Relaxed structures: GaBi

Films of GaBi with (110) faces were cut to different thicknesses. Each has the bulk's composition, and bare surfaces. The in-plane lattice was held at the bulk's, and all atoms relaxed.

The (110) surface of GaBi (F-43m), 6.7 Å film, relaxed in PBEsol (VASP):
6
Lattice="6.3319 0 0 0 4.4773 0 0 0 17.4778" pbc="T T F"
Bi 3.106 2.239 6.235
Ga 4.483 0 7.004
Bi 0.264 0 8.739
Ga 1.97 2.239 8.739
Ga 4.483 0 10.474
Bi 3.106 2.239 11.243

The (110) surface of GaBi (F-43m), 13.4 Å film, relaxed in PBEsol (VASP):
12
Lattice="6.3319 0 0 0 4.4773 0 0 0 24.1946" pbc="T T F"
Bi 3.089 2.239 6.199
Ga 4.387 0 7.075
Ga 1.726 2.239 8.584
Bi 0.132 0 8.831
Bi 3.244 2.239 10.894
Ga 4.835 0 11.06
Ga 1.669 2.239 13.135
Bi 0.078 0 13.3
Bi 3.298 2.239 15.363
Ga 4.892 0 15.61
Ga 1.221 2.239 17.119
Bi 6.255 0 17.996
